Relaxed structures: SnGe5

One point defect at a time was put into SnGe5: Ge vacancy (site 5 of 10); Ge vacancy (site 9 of 10). The perfect cell has 36 atoms. Its lattice was held, and the atoms relaxed.

A neutral Ge vacancy (site 5 of 10) in SnGe5 (P1), 36-atom cell, relaxed in r2SCAN:
35
Lattice="1.8863 4.1153 -8.0321 -8.9778 -2.0573 -0.0041 -1.8885 8.2384 8.0356" pbc="T T T"
Ge -0.056 4.144 -6.392
Sn -4.846 4.1 -5.927
Ge -3.304 2.025 -5.119
Ge 0.911 4.089 -4.09
Ge -6.71 4.106 -3.899
Ge -2.29 2.051 -2.868
Ge -2.283 6.144 -2.822
Ge -0.956 8.239 -2.457
Ge -0.926 4.075 -2.399
Ge -5.728 4.083 -1.616
Ge -5.78 8.267 -1.474
Ge -6.026 0.021 -1.098
Sn -4.257 1.988 -1.089
Sn -4.264 6.181 -1.089
Ge -0.174 8.213 -0.092
Ge -0.072 0.429 -0.018
Ge -0.042 3.699 -0.049
Sn -7.635 3.971 0.228
Sn -7.708 8.381 0.334
Ge -3.32 2.102 1.394
Ge -3.305 6.169 1.374
Ge -3.279 10.264 1.352
Ge -1.893 4.109 1.622
Ge -1.917 8.223 1.666
Ge -6.57 4.129 2.689
Ge -6.592 8.227 2.781
Ge -5.217 2.072 2.943
Ge -5.188 6.184 2.999
Ge -0.955 4.133 3.923
Ge -9.881 6.197 3.956
Ge -8.525 4.122 4.251
Ge -8.535 8.256 4.436
Ge -4.158 6.22 5.249
Ge -2.771 8.284 5.619
Sn -6.179 6.261 6.956

A neutral Ge vacancy (site 5 of 10) in SnGe5 (P1), 36-atom cell, relaxed in PBEsol:
35
Lattice="1.8853 4.1146 -8.0262 -8.9695 -2.061 -0.0053 -1.8808 8.2318 8.0286" pbc="T T T"
Ge -0.009 4.152 -6.42
Sn -4.909 4.107 -5.91
Ge -3.306 2.061 -5.12
Ge 0.912 4.074 -4.097
Ge -6.719 4.095 -3.853
Ge -2.301 2.039 -2.85
Ge -2.253 6.127 -2.81
Ge -0.966 8.246 -2.453
Ge -0.904 4.05 -2.369
Ge -5.715 4.062 -1.591
Ge -5.766 8.273 -1.481
Ge -6.25 0.019 -1.054
Sn -4.308 1.901 -1.091
Sn -4.25 6.174 -1.085
Ge -0.159 8.211 -0.094
Ge -8.936 -1.541 -0.037
Ge -8.89 1.534 -0.045
Sn -7.629 3.956 0.243
Sn -7.699 8.383 0.322
Ge -3.272 10.29 1.329
Ge -3.314 2.081 1.375
Ge -3.27 6.146 1.369
Ge -1.849 4.078 1.59
Ge -1.922 8.228 1.646
Ge -6.544 4.115 2.694
Ge -6.558 8.23 2.754
Ge -5.209 2.039 2.952
Ge -5.162 6.177 2.992
Ge -0.961 4.127 3.917
Ge -9.863 6.202 3.93
Ge -8.518 4.115 4.235
Ge -8.491 8.248 4.406
Ge -4.163 6.24 5.264
Ge -2.74 8.284 5.622
Sn -6.232 6.33 6.94

A neutral Ge vacancy (site 9 of 10) in SnGe5 (P1), 36-atom cell, relaxed in r2SCAN:
35
Lattice="1.8863 4.1153 -8.0321 -8.9778 -2.0573 -0.0041 -1.8885 8.2384 8.0356" pbc="T T T"
Ge -0.068 4.143 -6.331
Ge -4.704 4.128 -5.177
Ge -3.297 2.071 -4.963
Ge -3.287 6.181 -4.962
Ge -7.958 2.119 -4.045
Ge -7.967 6.109 -4.01
Ge -6.543 4.111 -3.419
Ge -2.306 2.099 -2.71
Ge -2.286 6.138 -2.715
Ge -0.882 4.111 -2.421
Ge -0.919 8.221 -2.381
Ge -5.682 8.103 -1.472
Ge -5.72 0.133 -1.427
Sn -4.405 2.49 -1.039
Sn -4.374 5.754 -1.027
Ge -0.178 0.001 -0.024
Ge -0.125 4.184 -0.041
Ge -0.107 8.168 -0.038
Sn -7.312 4.112 0.078
Sn -7.601 8.225 0.331
Sn -7.63 0.023 0.389
Ge -3.324 2.098 1.407
Ge -3.328 6.15 1.435
Ge -3.294 10.287 1.463
Ge -1.907 4.134 1.743
Ge -1.92 8.198 1.701
Ge -6.565 4.109 2.693
Ge -6.558 8.237 2.779
Ge -5.188 6.163 3.065
Ge -9.889 6.181 4.002
Ge -8.526 4.093 4.281
Ge -8.521 8.263 4.311
Ge -4.131 6.175 5.289
Ge -2.825 8.258 5.648
Sn -6.108 6.188 7.016

A neutral Ge vacancy (site 9 of 10) in SnGe5 (P1), 36-atom cell, relaxed in PBEsol:
35
Lattice="1.8853 4.1146 -8.0262 -8.9695 -2.061 -0.0053 -1.8808 8.2318 8.0286" pbc="T T T"
Ge -0.065 4.153 -6.315
Ge -4.7 4.128 -5.169
Ge -3.294 2.072 -4.959
Ge -3.281 6.182 -4.963
Ge -7.936 2.137 -4.03
Ge -7.942 6.08 -4.001
Ge -6.48 4.107 -3.337
Ge -2.318 2.101 -2.696
Ge -2.294 6.136 -2.705
Ge -0.882 4.112 -2.413
Ge -0.907 8.208 -2.377
Ge -5.666 8.108 -1.475
Ge -5.716 0.117 -1.426
Sn -4.459 2.5 -1.06
Sn -4.421 5.729 -1.052
Ge -0.181 0 -0.022
Sn -7.228 4.101 0.035
Ge -0.112 4.206 -0.038
Ge -0.082 8.139 -0.037
Sn -7.585 8.212 0.329
Sn -7.625 0.024 0.394
Ge -3.329 2.1 1.38
Ge -3.335 6.137 1.411
Ge -3.271 10.28 1.467
Ge -1.9 4.129 1.74
Ge -1.912 8.179 1.688
Ge -6.569 4.1 2.68
Ge -6.545 8.23 2.779
Ge -5.186 6.148 3.056
Ge -9.884 6.171 3.992
Ge -8.524 4.084 4.275
Ge -8.518 8.254 4.304
Ge -4.116 6.165 5.281
Ge -2.822 8.256 5.643
Sn -6.089 6.184 7.015
